Relaxed structures: GaAl3Sb2As2

One point defect at a time was put into GaAl3Sb2As2: Al vacancy (site 3 of 3); Sb vacancy (site 1 of 2); As-on-Sb antisite (site 2 of 2). The perfect cell has 32 atoms. Its lattice was held, and the atoms relaxed.

A neutral Al vacancy (site 3 of 3) in GaAl3Sb2As2 (Pm), 32-atom cell, spin-polarized, relaxed in PBEsol (VASP) (doubtful):
31
Lattice="0 -7.2142 -6.8652 0 -7.2212 6.865 -8.3512 0.0035 -6.8651" pbc="T T T"
Al -8.286 -4.761 -10.267
Ga -6.263 -8.484 -10.21
Sb -6.263 -6.11 -9.021
Al -8.3 -9.68 -6.956
Al -4.227 -9.68 -6.956
Al -8.344 -2.623 -6.951
Al -2.056 -5.829 -6.71
Sb -6.263 -8.084 -6.22
As -8.243 -4.948 -6.136
As -4.284 -4.948 -6.136
Sb -2.063 -8.434 -6.014
Sb -6.263 -1.246 -6
As -8.278 -11.957 -5.914
Al -4.151 -4.694 -3.692
Ga -6.263 -8.42 -3.475
Al -4.241 -11.982 -3.402
Ga -2.083 -8.536 -3.362
As -0.001 -9.69 -2.59
As -8.313 -9.637 -2.594
As -4.214 -9.637 -2.594
Sb -6.263 -5.924 -2.59
As -4.175 -2.473 -2.59
Sb -2.041 -13.218 -2.537
Sb -2.135 -6.001 -2.537
Al -4.183 -9.844 -0.086
Al -6.263 -5.912 0.087
Al -2.12 -5.832 0.155
Sb -2.112 -8.438 0.852
As -4.249 -4.743 0.951
Al -0.025 -4.698 3.173
Ga -2.092 -8.54 3.503

A neutral Sb vacancy (site 1 of 2) in GaAl3Sb2As2 (Pm), 32-atom cell, spin-polarized, relaxed in r2SCAN (VASP):
31
Lattice="0 -7.2248 -6.8782 0 -7.2324 6.8785 -8.3601 0.0038 -6.8784" pbc="T T T"
Ga -6.27 -8.617 -10.295
Sb -6.27 -6.058 -9.457
As -8.335 -9.653 -9.402
Al -7.747 -9.73 -6.923
Al -4.793 -9.73 -6.923
Al -6.27 -5.453 -6.911
Al -2.067 -5.932 -6.781
Sb -6.27 -1.276 -6.052
As -8.318 -12.013 -6.008
Sb -2.385 -8.497 -6.034
As -4.132 -4.759 -5.968
Al -4.172 -11.96 -3.526
Ga -6.27 -8.598 -3.528
Al -8.336 -4.693 -3.477
Al -4.204 -4.693 -3.477
Al -0.008 -4.731 -3.527
Ga -2.097 -8.552 -3.375
Sb -2.078 -13.248 -2.57
As -4.164 -9.695 -2.571
Sb -6.27 -6.06 -2.598
Sb -2.102 -6.019 -2.57
As -4.205 -2.429 -2.524
Al -4.041 -9.711 -0.093
Al -0.139 -2.482 -0.093
Al -6.27 -5.969 0.098
Al -2.113 -5.936 0.097
Sb -1.795 -8.501 0.845
As -4.222 -4.789 0.87
As -0.048 -4.763 0.911
Ga -2.083 -8.556 3.503
As -0.016 -9.698 4.308

A neutral Sb vacancy (site 1 of 2) in GaAl3Sb2As2 (Pm), 32-atom cell, spin-polarized, relaxed in PBEsol (VASP):
31
Lattice="0 -7.2142 -6.8652 0 -7.2212 6.865 -8.3512 0.0035 -6.8651" pbc="T T T"
Ga -6.263 -8.611 -10.269
Sb -6.263 -6.059 -9.439
As -8.322 -9.625 -9.349
Al -7.731 -9.69 -6.862
Al -4.796 -9.69 -6.862
Al -6.263 -5.468 -6.883
Al -2.062 -5.924 -6.765
As -8.305 -11.99 -6.001
Sb -2.371 -8.49 -6.02
Sb -6.263 -1.279 -6.037
As -4.121 -4.749 -5.947
Ga -6.263 -8.6 -3.641
Al -4.167 -11.948 -3.516
Al -8.32 -4.676 -3.453
Al -4.207 -4.676 -3.453
Al -0.009 -4.731 -3.516
Ga -2.083 -8.546 -3.363
Sb -2.071 -13.233 -2.567
As -4.171 -9.666 -2.598
Sb -6.263 -6.082 -2.619
Sb -2.104 -6.016 -2.567
As -4.205 -2.411 -2.484
Al -4.047 -9.698 -0.112
Al -0.129 -2.481 -0.112
Al -6.263 -5.964 0.084
Al -2.113 -5.928 0.1
Sb -1.804 -8.494 0.845
As -4.221 -4.775 0.864
As -0.054 -4.752 0.918
Ga -2.092 -8.55 3.502
As -0.004 -9.67 4.267

A neutral As-on-Sb antisite (site 2 of 2) in GaAl3Sb2As2 (Pm), 32-atom cell, relaxed in r2SCAN (VASP):
32
Lattice="0 -7.2248 -6.8782 0 -7.2324 6.8785 -8.3601 0.0038 -6.8784" pbc="T T T"
Al -8.253 -4.785 -10.351
Ga -6.27 -8.408 -10.198
As -8.349 -9.642 -9.45
As -6.27 -5.992 -9.452
Al -8.355 -9.759 -6.961
Al -4.185 -9.759 -6.961
Al -8.351 -2.504 -6.966
Al -6.27 -5.909 -6.937
Al -2.075 -5.905 -6.776
As -8.344 -4.795 -6.059
As -4.196 -4.795 -6.059
As -8.341 -12.025 -5.971
Sb -2.095 -8.457 -6.007
Sb -6.27 -8.43 -6.046
Sb -6.27 -1.2 -5.982
Al -8.354 -4.69 -3.571
Al -4.186 -4.69 -3.571
Al -4.287 -12.018 -3.472
Ga -6.27 -8.519 -3.383
Ga -2.112 -8.55 -3.353
Sb -2.094 -13.227 -2.573
As -8.327 -9.704 -2.574
As -4.213 -9.704 -2.574
Sb -6.27 -5.991 -2.582
Sb -2.086 -5.999 -2.573
As -4.191 -2.417 -2.572
Al -4.189 -9.736 -0.088
Al -6.27 -5.906 0.083
Al -2.105 -5.909 0.103
Sb -2.085 -8.461 0.871
As -4.199 -4.8 0.907
Ga -2.069 -8.553 3.526

A neutral As-on-Sb antisite (site 2 of 2) in GaAl3Sb2As2 (Pm), 32-atom cell, relaxed in PBEsol (VASP):
32
Lattice="0 -7.2142 -6.8652 0 -7.2212 6.865 -8.3512 0.0035 -6.8651" pbc="T T T"
Al -8.246 -4.781 -10.327
Ga -6.263 -8.396 -10.177
As -8.339 -9.621 -9.436
As -6.263 -5.991 -9.435
Al -8.342 -2.497 -6.952
Al -8.346 -9.744 -6.948
Al -4.181 -9.744 -6.948
Al -6.263 -5.903 -6.924
Al -2.071 -5.898 -6.762
As -8.335 -4.79 -6.052
As -4.192 -4.79 -6.052
As -8.333 -12.009 -5.958
Sb -6.263 -8.418 -6.031
Sb -2.094 -8.444 -5.993
Sb -6.263 -1.199 -5.966
Al -8.344 -4.682 -3.566
Al -4.183 -4.682 -3.566
Al -4.281 -12.002 -3.462
Ga -6.263 -8.506 -3.376
Ga -2.11 -8.537 -3.345
Sb -2.088 -13.21 -2.57
As -8.319 -9.684 -2.574
As -4.208 -9.684 -2.574
Sb -6.263 -5.985 -2.579
Sb -2.088 -5.993 -2.57
As -4.188 -2.407 -2.571
Al -4.185 -9.718 -0.087
Al -6.263 -5.898 0.083
Al -2.105 -5.901 0.103
Sb -2.082 -8.447 0.872
As -4.194 -4.795 0.907
Ga -2.066 -8.541 3.52
